Trigonal In2Ga4AlSb7 from first principles

The starting structure is that of GaSb (F-43m), with 2/7 of the Ga replaced by In and 1/7 of the Ga replaced by Al in one ordered arrangement.

Structure relaxed by PBE in the program VASP. Relaxed separately: the machine-learned potential PET-MAD-S 1.6.

Computing times, on virtual CPUs of a shared server
Method | k-points | One run
PBE (VASP) | 7×7×7 | 2.5 min on 12 CPUs
r2SCAN+rVV10 (VASP) | 7×7×7 | 31 min on 16 CPUs
PET-MAD-S 1.6 | n/a | under 1 s on 1 CPU
One run is the wall time to compute the 14-atom cell from scratch, at fixed geometry with those k-points, plus any analysis of its bands, orbitals and charges, which differs between methods.

{"space_group": "R3m (No. 160, hexagonal axes)", "abc_angstrom": [4.483, 4.483, 76.928], "angles": [90, 90, 120], "sites": [["Al", "3a", 0, 0, 0.713], ["Ga", "3a", 0, 0, 0], ["Ga", "3a", 0, 0, 0.1436], ["Ga", "3a", 0, 0, 0.8565], ["Ga", "3a", 0, 0, 0.2872], ["In", "3a", 0, 0, 0.428], ["In", "3a", 0, 0, 0.5716], ["Sb", "3a", 0, 0, 0.6779], ["Sb", "3a", 0, 0, 0.3908], ["Sb", "3a", 0, 0, 0.1086], ["Sb", "3a", 0, 0, 0.8214], ["Sb", "3a", 0, 0, 0.5343], ["Sb", "3a", 0, 0, 0.2522], ["Sb", "3a", 0, 0, 0.965]]}

Al has 4 Sb at 2.70 to 2.73 Å; In has 4 Sb at 2.80 to 2.87 Å; Ga has 4 Sb at 2.69 to 2.73 Å.

Property | PBE | PET-MAD-S 1.6
Formation energy (eV/atom) | −0.134 | −0.222
Bulk modulus (GPa) | n/a | 46

At 0 K, PET-MAD-S 1.6 finds no imaginary vibration in a supercell of 56 atoms.